Relaxed structures: Cd3Zn5O8

In Cd3Zn5O8, every Cd atom was replaced by Mg, Cu, Ge or Hg. Each began in the structure of Cd3Zn5O8, and the atoms and the lattice relaxed within its symmetry.

Cd3Zn5O8 (Pm), relaxed in PBE (Quantum ESPRESSO):
{"group": "Pm", "cell": {"a": 8.092, "b": 3.388, "c": 8.145, "beta": 95.55}, "sites": [["Cd", "1a", 0.1817, 0, 0.3351], ["Cd", "1a", 0.6631, 0, 0.8175], ["Cd", "1b", 0.8223, 0.5, 0.1691], ["O", "1a", 0.2765, 0, 0.0899], ["O", "1a", 0.3785, 0, 0.5508], ["O", "1a", 0.7829, 0, 0.5846], ["O", "1a", 0.878, 0, 0.0093], ["O", "1b", 0.0199, 0.5, 0.3752], ["O", "1b", 0.1072, 0.5, 0.7692], ["O", "1b", 0.5029, 0.5, 0.8683], ["O", "1b", 0.5796, 0.5, 0.2825], ["Zn", "1a", 0.0904, 0, 0.9064], ["Zn", "1a", 0.5801, 0, 0.4198], ["Zn", "1b", 0.3291, 0.5, 0.6756], ["Zn", "1b", 0.4091, 0.5, 0.0824], ["Zn", "1b", 0.92, 0.5, 0.5854]]}

Mg3Zn5O8 (Pm), relaxed in PBE (Quantum ESPRESSO):
{"group": "Pm", "cell": {"a": 7.729, "b": 3.295, "c": 7.729, "beta": 94.46}, "sites": [["Mg", "1a", 0.1655, 0, 0.3352], ["Mg", "1a", 0.6666, 0, 0.8322], ["Mg", "1b", 0.833, 0.5, 0.1651], ["O", "1a", 0.2728, 0, 0.1091], ["O", "1a", 0.3559, 0, 0.5249], ["O", "1a", 0.7744, 0, 0.6075], ["O", "1a", 0.854, 0, 0.0251], ["O", "1b", 0.025, 0.5, 0.3528], ["O", "1b", 0.1064, 0.5, 0.774], ["O", "1b", 0.5289, 0.5, 0.8583], ["O", "1b", 0.608, 0.5, 0.2734], ["Zn", "1a", 0.081, 0, 0.9172], ["Zn", "1a", 0.5824, 0, 0.416], ["Zn", "1b", 0.3352, 0.5, 0.6697], ["Zn", "1b", 0.4151, 0.5, 0.082], ["Zn", "1b", 0.917, 0.5, 0.5787]]}

Hg3Zn5O8 (Pm), held on the lattice of Cd3Zn5O8, relaxed in PBE (Quantum ESPRESSO):
{"group": "Pm", "cell": {"a": 8.093, "b": 3.389, "c": 8.146, "beta": 95.55}, "sites": [["Hg", "1a", 0.1824, 0, 0.3209], ["Hg", "1a", 0.6688, 0, 0.821], ["Hg", "1b", 0.8121, 0.5, 0.1747], ["O", "1a", 0.2841, 0, 0.0792], ["O", "1a", 0.3773, 0, 0.5552], ["O", "1a", 0.7847, 0, 0.5788], ["O", "1a", 0.8931, 0, 0.0123], ["O", "1b", 0.0188, 0.5, 0.3836], ["O", "1b", 0.1069, 0.5, 0.7681], ["O", "1b", 0.4947, 0.5, 0.8667], ["O", "1b", 0.5693, 0.5, 0.2901], ["Zn", "1a", 0.0966, 0, 0.9002], ["Zn", "1a", 0.5752, 0, 0.4262], ["Zn", "1b", 0.3261, 0.5, 0.6708], ["Zn", "1b", 0.4131, 0.5, 0.0832], ["Zn", "1b", 0.9181, 0.5, 0.5902]]}
